Relaxed structures: GaAl3As4

In GaAl3As4, one Ga atom in 4 was replaced by Si or In. All runs used one cell of 32 atoms, in which the atoms and the lattice relaxed.

Si substituting for Ga in GaAl3As4 (Pm), 1 in 4, relaxed in PBE (VASP):
32
Lattice="-7.005 -6.6556 0 -7.0073 6.6536 0 0.0012 -6.6546 -8.0875" pbc="T T T"
Al -4.647 -6.644 -8.077
As -9.349 -5.825 -8.082
Al -9.337 -3.342 -8.076
Ga -5.861 -10.008 -6.084
As -8.21 -9.148 -6.08
Al -8.179 -6.666 -6.067
As -12.844 -5.86 -6.073
As -5.838 -5.859 -6.059
As -8.211 -2.493 -6.051
Al -8.18 -0.011 -6.064
Ga -5.862 -3.353 -6.047
Al -2.331 -3.341 -4.056
Al -4.648 0.01 -4.054
Al -4.675 -6.669 -4.028
As -9.325 -5.82 -4.039
Al -9.336 -3.339 -4.015
As -11.694 -2.52 -4.008
As -4.648 -2.473 -4.04
As -9.35 0.83 -4.049
Al -8.164 -6.662 -2.022
As -5.84 -5.828 -2.022
Ga -5.827 -3.325 -2.022
As -8.167 -2.464 -2.022
As -1.132 -2.515 -2.022
Al -8.189 0.025 -2.022
As -5.831 0.875 -2.022
Si -5.831 3.326 -2.022
Al -9.336 -3.339 -0.029
As -4.648 -2.473 -0.003
Al -11.682 -0.015 -0.015
As -2.32 0.835 -0.005
As -4.689 4.135 -0.036

In substituting for Ga in GaAl3As4 (Pm), 1 in 4, relaxed in PBE (VASP):
32
Lattice="-7.0347 -6.6852 0 -7.0393 6.6856 0 0.0023 -6.6854 -8.1305" pbc="T T T"
Al -9.352 -10.035 -8.102
As -4.698 -9.212 -8.128
Al -11.714 -6.651 -8.113
Al -4.683 -6.719 -8.116
As -2.352 -5.842 -8.119
Al -9.401 -3.351 -8.119
As -4.612 -2.447 -8.025
Ga -5.862 -10.037 -6.105
As -8.198 -9.185 -6.08
Al -8.207 -6.687 -6.097
As -12.904 -5.852 -6.087
As -5.867 -5.852 -6.109
Ga -5.864 -3.351 -6.091
As -8.2 -2.499 -6.116
Al -8.21 -0.001 -6.099
As -11.649 -2.447 -4.171
Al -4.677 -6.651 -4.083
As -9.389 -5.842 -4.077
Al -2.364 -3.351 -4.076
Al -9.355 -3.35 -4.093
As -4.7 -2.527 -4.067
Al -4.685 -0.034 -4.08
As -9.367 0.842 -4.062
Al -8.231 -6.656 -2.033
As -5.865 -5.874 -2.033
Ga -5.87 -3.361 -2.033
As -8.23 -2.533 -2.033
As -1.311 -2.452 -2.033
Al -8.225 -0.039 -2.033
As -5.864 0.692 -2.033
In -5.867 3.337 -2.033
As -9.367 0.842 -0.003
